Relaxed structures: Ag2CdGeSe4

The Ag and Cd atoms of Ag2CdGeSe4 were arranged in different patterns on the sites that they share. All patterns used one cell of 16 atoms with 6 of these sites, and the atoms and the lattice relaxed.

Ag2CdGeSe4 (C2), relaxed in PBEsol (GPAW):
{"group": "C2", "cell": {"a": 8.44, "b": 11.544, "c": 5.969, "beta": 134.98}, "sites": [["Ag", "2a", 0, 0, 0], ["Ag", "2b", 0, 0.7502, 0.5], ["Cd", "2a", 0, 0.4999, 0], ["Ge", "2b", 0, 0.2499, 0.5], ["Se", "4c", 0.2307, 0.132, 0.9678], ["Se", "4c", 0.237, 0.368, 0.5063]]}

Ag2CdGeSe4 (Fmm2), relaxed in PBEsol (GPAW):
{"group": "Fmm2", "cell": {"a": 8.297, "b": 8.301, "c": 11.947}, "sites": [["Ag", "8b", 0.25, 0.25, 0], ["Cd", "4a", 0, 0, 0.2499], ["Ge", "4a", 0, 0, 0.7501], ["Se", "8c", 0, 0.2309, 0.8712], ["Se", "8d", 0.2308, 0, 0.6288]]}
